Computed properties of Hf2PtS4Se2 (C2/m)

Hf2PtS4Se2 was modelled from Sn2PtS4Se2 (C2/m; itself made from SnS2 by substitution) by replacing Sn by Hf.

The geometry is from r2SCAN+D3(BJ) (our DFT code, 500 eV cutoff) under symmetry constraints. Values from the hybrid HSE06+D3(BJ) (our DFT code) and rVV10 (our DFT code) follow a separate relaxation.

Computing times, on virtual CPUs of a shared Intel Xeon server
Method | k-points | One run
r2SCAN+D3(BJ) (our DFT code) | 8×8×4 | 4.1 min on 2 CPUs
r2SCAN+D3(BJ) (VASP) | 8×8×4 | not given
rVV10 (our DFT code) | 8×8×4 | 4.1 min on 1 CPU
r2SCAN (our DFT code) | 8×8×4 | 5.2 min on 1 CPU
DD-RSH-CAM+SOC (our DFT code) | 5×5×2 | 11 min on 6 CPUs
HSE06+D3(BJ) (our DFT code) | 8×8×4 | 3 min on 8 CPUs
One run is the wall time to compute the 9-atom cell from scratch, at fixed geometry with those k-points, plus any analysis of its bands, orbitals and charges, which differs between methods. One run of DD-RSH-CAM+SOC (our DFT code) leaves out the run for its permittivity.

Spin-orbit coupling is left out of the properties listed below, though the crystal holds Pt. The formation energy's elemental references include the S8 molecule. HSE06+D3(BJ) (our DFT code): In tests on layered crystals, this functional made a layer's own lattice about 1% too small, and put the layers about 3% too close.

Property | r2SCAN+D3(BJ) | HSE06+D3(BJ) | rVV10
Band gap (eV) | 0.81 | 0.90 | 0.39
Formation energy (eV/atom) | −1.326 | −1.324 | −1.167
Volume per atom (Å³) | 22.31 | 20.97 | 22.82
Harmonic-mean electron mass (m_e) | n/a | n/a | 0.310

In r2SCAN+D3(BJ) the gap is indirect; the valence edge is mainly Se p and S p; the conduction edge is mainly Se p and Pt d. The hybrid DD-RSH-CAM+SOC in our DFT code disagrees on the band gap, giving 1.20 eV. AK13 in the program VASP disagrees on the band gap, giving 1.18 eV.

At 0 K, r2SCAN+D3(BJ) finds no imaginary vibration at the zone centre.

The crystal is monoclinic (C2/m). Its primitive cell in POSCAR format:
Hf2PtS4Se2
1.0
-3.6585 0 0
1.8292 1.7724 -6.2441
0 -8.9184 0.4595
S Se Hf Pt
4 2 2 1
Direct
0.3074 0.6148 0.3755
0.0212 0.0423 0.2796
0.9788 0.9577 0.7204
0.6926 0.3852 0.6245
0.3605 0.721 0.976
0.6395 0.279 0.024
0.6631 0.3262 0.332
0.3369 0.6738 0.668
0 0 0